Relaxed structures: Pt7Cu

In Pt7Cu, one Pt atom in 28 (next to 12 Pt) was replaced by Al, Fe or Ir. All runs used one cell of 32 atoms, in which the atoms and the lattice relaxed.

Pt7Cu (Fm-3m), relaxed in HSE12:
{"group": "Fm-3m", "cell": {"a": 7.777}, "sites": [["Cu", "4b", 0, 0, 0.5], ["Pt", "4a", 0, 0, 0], ["Pt", "24d", 0, 0.25, 0.25]]}

Al substituting for Pt (next to 12 Pt) in Pt7Cu (Fm-3m), 1 in 28, relaxed in PBEsol:
{"group": "Pm-3m", "cell": {"a": 7.753}, "sites": [["Al", "1a", 0, 0, 0], ["Cu", "1b", 0.5, 0.5, 0.5], ["Cu", "3d", 0, 0, 0.5], ["Pt", "3c", 0, 0.5, 0.5], ["Pt", "12i", 0, 0.247, 0.247], ["Pt", "12j", 0.2487, 0.2487, 0.5]]}

Al substituting for Pt (next to 12 Pt) in Pt7Cu (Fm-3m), 1 in 28, relaxed in r2SCAN:
{"group": "Pm-3m", "cell": {"a": 7.795}, "sites": [["Al", "1a", 0, 0, 0], ["Cu", "1b", 0.5, 0.5, 0.5], ["Cu", "3d", 0, 0, 0.5], ["Pt", "3c", 0, 0.5, 0.5], ["Pt", "12i", 0, 0.2466, 0.2466], ["Pt", "12j", 0.2486, 0.2486, 0.5]]}

Al substituting for Pt (next to 12 Pt) in Pt7Cu (Fm-3m), 1 in 28, relaxed in HSE12:
{"group": "Pm-3m", "cell": {"a": 7.767}, "sites": [["Al", "1a", 0, 0, 0], ["Cu", "1b", 0.5, 0.5, 0.5], ["Cu", "3d", 0, 0, 0.5], ["Pt", "3c", 0, 0.5, 0.5], ["Pt", "12i", 0, 0.2461, 0.2461], ["Pt", "12j", 0.2483, 0.2483, 0.5]]}

Al substituting for Pt (next to 12 Pt) in Pt7Cu (Fm-3m), 1 in 28, relaxed in HSE06:
{"group": "Pm-3m", "cell": {"a": 7.776}, "sites": [["Al", "1a", 0, 0, 0], ["Cu", "1b", 0.5, 0.5, 0.5], ["Cu", "3d", 0, 0, 0.5], ["Pt", "3c", 0, 0.5, 0.5], ["Pt", "12i", 0, 0.2463, 0.2463], ["Pt", "12j", 0.2484, 0.2484, 0.5]]}

Fe substituting for Pt (next to 12 Pt) in Pt7Cu (Fm-3m), 1 in 28, spin-polarized, relaxed in PBEsol:
{"group": "Pm-3m", "cell": {"a": 7.744}, "sites": [["Cu", "1b", 0.5, 0.5, 0.5], ["Cu", "3d", 0, 0, 0.5], ["Fe", "1a", 0, 0, 0], ["Pt", "3c", 0, 0.5, 0.5], ["Pt", "12i", 0, 0.2465, 0.2465], ["Pt", "12j", 0.2487, 0.2487, 0.5]]}

Fe substituting for Pt (next to 12 Pt) in Pt7Cu (Fm-3m), 1 in 28, spin-polarized, relaxed in r2SCAN (doubtful):
{"group": "Pm-3m", "cell": {"a": 7.791}, "sites": [["Cu", "1b", 0.5, 0.5, 0.5], ["Cu", "3d", 0, 0, 0.5], ["Fe", "1a", 0, 0, 0], ["Pt", "3c", 0, 0.5, 0.5], ["Pt", "12i", 0, 0.2465, 0.2465], ["Pt", "12j", 0.2486, 0.2486, 0.5]]}

Fe substituting for Pt (next to 12 Pt) in Pt7Cu (Fm-3m), 1 in 28, spin-polarized, relaxed in HSE12 (doubtful):
{"group": "Pm-3m", "cell": {"a": 7.788}, "sites": [["Cu", "1b", 0.5, 0.5, 0.5], ["Cu", "3d", 0, 0, 0.5], ["Fe", "1a", 0, 0, 0], ["Pt", "3c", 0, 0.5, 0.5], ["Pt", "12i", 0, 0.2467, 0.2467], ["Pt", "12j", 0.2486, 0.2486, 0.5]]}

Fe substituting for Pt (next to 12 Pt) in Pt7Cu (Fm-3m), 1 in 28, spin-polarized, relaxed in HSE06 (doubtful):
{"group": "Pm-3m", "cell": {"a": 7.781}, "sites": [["Cu", "1b", 0.5, 0.5, 0.5], ["Cu", "3d", 0, 0, 0.5], ["Fe", "1a", 0, 0, 0], ["Pt", "3c", 0, 0.5, 0.5], ["Pt", "12i", 0, 0.2467, 0.2467], ["Pt", "12j", 0.2483, 0.2483, 0.5]]}

Ir substituting for Pt (next to 12 Pt) in Pt7Cu (Fm-3m), 1 in 28, relaxed in PBEsol:
{"group": "Pm-3m", "cell": {"a": 7.756}, "sites": [["Cu", "1b", 0.5, 0.5, 0.5], ["Cu", "3d", 0, 0, 0.5], ["Ir", "1a", 0, 0, 0], ["Pt", "3c", 0, 0.5, 0.5], ["Pt", "12i", 0, 0.2483, 0.2483], ["Pt", "12j", 0.2499, 0.2499, 0.5]]}

Ir substituting for Pt (next to 12 Pt) in Pt7Cu (Fm-3m), 1 in 28, relaxed in r2SCAN:
{"group": "Pm-3m", "cell": {"a": 7.798}, "sites": [["Cu", "1b", 0.5, 0.5, 0.5], ["Cu", "3d", 0, 0, 0.5], ["Ir", "1a", 0, 0, 0], ["Pt", "3c", 0, 0.5, 0.5], ["Pt", "12i", 0, 0.2482, 0.2482], ["Pt", "12j", 0.2499, 0.2499, 0.5]]}

Ir substituting for Pt (next to 12 Pt) in Pt7Cu (Fm-3m), 1 in 28, relaxed in HSE12:
{"group": "Pm-3m", "cell": {"a": 7.77}, "sites": [["Cu", "1b", 0.5, 0.5, 0.5], ["Cu", "3d", 0, 0, 0.5], ["Ir", "1a", 0, 0, 0], ["Pt", "3c", 0, 0.5, 0.5], ["Pt", "12i", 0, 0.2474, 0.2474], ["Pt", "12j", 0.2497, 0.2497, 0.5]]}

Ir substituting for Pt (next to 12 Pt) in Pt7Cu (Fm-3m), 1 in 28, relaxed in HSE06:
{"group": "Pm-3m", "cell": {"a": 7.778}, "sites": [["Cu", "1b", 0.5, 0.5, 0.5], ["Cu", "3d", 0, 0, 0.5], ["Ir", "1a", 0, 0, 0], ["Pt", "3c", 0, 0.5, 0.5], ["Pt", "12i", 0, 0.2476, 0.2476], ["Pt", "12j", 0.2497, 0.2497, 0.5]]}
